Relaxed structures: Ca2BiTaO6

In Ca2BiTaO6, every Ca atom was replaced by Sr or Ba. Each began in the structure of Ca2BiTaO6, and the atoms and the lattice relaxed within its symmetry.

Ca2BiTaO6 (P21/c), unstable to distortion according to a learned potential, relaxed in r2SCAN (VASP):
{"group": "P2_1/c", "cell": {"a": 8.798, "b": 5.442, "c": 5.831, "beta": 90.51}, "sites": [["Bi", "2d", 0.5, 0, 0.5], ["Ca", "4e", 0.2365, 0.5338, 0.4352], ["O", "4e", 0.0501, 0.7135, 0.7163], ["O", "4e", 0.2083, 0.115, 0.5368], ["O", "4e", 0.3927, 0.6918, 0.6996], ["Ta", "2c", 0, 0, 0.5]]}

Ca2BiTaO6 (P21/c), unstable to distortion according to a learned potential, relaxed in PBEsol (Quantum ESPRESSO):
{"group": "P2_1/c", "cell": {"a": 8.731, "b": 5.409, "c": 5.798, "beta": 90.57}, "sites": [["Bi", "2d", 0.5, 0, 0.5], ["Ca", "4e", 0.2356, 0.5344, 0.4351], ["O", "4e", 0.0502, 0.7142, 0.7167], ["O", "4e", 0.2088, 0.1167, 0.537], ["O", "4e", 0.3895, 0.6922, 0.6998], ["Ta", "2c", 0, 0, 0.5]]}

Ca2BiTaO6 (P21/c), unstable to distortion according to a learned potential, relaxed in vdW-DF-C09 (SIESTA):
{"group": "P2_1/c", "cell": {"a": 8.796, "b": 5.413, "c": 5.821, "beta": 90.12}, "sites": [["Bi", "2d", 0.5, 0, 0.5], ["Ca", "4e", 0.2338, 0.5343, 0.4339], ["O", "4e", 0.0493, 0.7098, 0.7127], ["O", "4e", 0.2087, 0.1155, 0.5359], ["O", "4e", 0.3865, 0.6894, 0.699], ["Ta", "2c", 0, 0, 0.5]]}

Sr2BiTaO6 (P21/c), unstable to distortion according to a learned potential, relaxed in PBEsol (Quantum ESPRESSO):
{"group": "P2_1/c", "cell": {"a": 8.776, "b": 5.658, "c": 5.898, "beta": 90.4}, "sites": [["Bi", "2d", 0.5, 0, 0.5], ["O", "4e", 0.038, 0.2297, 0.771], ["O", "4e", 0.2121, 0.5882, 0.9814], ["O", "4e", 0.4091, 0.2012, 0.7932], ["Sr", "4e", 0.2381, 0.0246, 0.0481], ["Ta", "2c", 0, 0, 0.5]]}

Sr2BiTaO6 (P21/c), unstable to distortion according to a learned potential, relaxed in vdW-DF-C09 (SIESTA):
{"group": "P2_1/c", "cell": {"a": 8.84, "b": 5.682, "c": 5.921, "beta": 90.86}, "sites": [["Bi", "2d", 0.5, 0, 0.5], ["O", "4e", 0.0369, 0.2285, 0.7723], ["O", "4e", 0.2122, 0.5863, 0.9842], ["O", "4e", 0.4064, 0.2001, 0.7933], ["Sr", "4e", 0.2362, 0.0242, 0.0476], ["Ta", "2c", 0, 0, 0.5]]}

Ba2BiTaO6 (P21/c), unstable to distortion according to a learned potential, relaxed in vdW-DF-C09 (SIESTA):
{"group": "P2_1/c", "cell": {"a": 8.759, "b": 5.979, "c": 5.979, "beta": 90.09}, "sites": [["Ba", "4e", 0.2475, 0.5001, 0.5011], ["Bi", "2d", 0.5, 0, 0.5], ["O", "4e", 0.0015, 0.2457, 0.2457], ["O", "4e", 0.221, 0.5035, 0.0002], ["O", "4e", 0.498, 0.1678, 0.8322], ["Ta", "2c", 0, 0, 0.5]]}

Sr2BiTaO6 (P21/c), held on the lattice of Ca2BiTaO6, relaxed in r2SCAN (VASP):
{"group": "P2_1/c", "cell": {"a": 8.798, "b": 5.442, "c": 5.831, "beta": 90.51}, "sites": [["Bi", "2d", 0.5, 0, 0.5], ["O", "4e", 0.0361, 0.7147, 0.7179], ["O", "4e", 0.2138, 0.0821, 0.5193], ["O", "4e", 0.4107, 0.6894, 0.6983], ["Sr", "4e", 0.238, 0.5229, 0.4428], ["Ta", "2c", 0, 0, 0.5]]}

Sr2BiTaO6 (P21/c), held on the lattice of Ca2BiTaO6, relaxed in PBEsol (Quantum ESPRESSO):
{"group": "P2_1/c", "cell": {"a": 8.731, "b": 5.409, "c": 5.798, "beta": 90.57}, "sites": [["Bi", "2d", 0.5, 0, 0.5], ["O", "4e", 0.0367, 0.7145, 0.7177], ["O", "4e", 0.2139, 0.0853, 0.5207], ["O", "4e", 0.4052, 0.6921, 0.7006], ["Sr", "4e", 0.2362, 0.5237, 0.4424], ["Ta", "2c", 0, 0, 0.5]]}

Sr2BiTaO6 (P21/c), held on the lattice of Ca2BiTaO6, relaxed in vdW-DF-C09 (SIESTA):
{"group": "P2_1/c", "cell": {"a": 8.796, "b": 5.413, "c": 5.821, "beta": 90.12}, "sites": [["Bi", "2d", 0.5, 0, 0.5], ["O", "4e", 0.0355, 0.7117, 0.7151], ["O", "4e", 0.214, 0.0825, 0.5176], ["O", "4e", 0.403, 0.6887, 0.6992], ["Sr", "4e", 0.2347, 0.5239, 0.4407], ["Ta", "2c", 0, 0, 0.5]]}
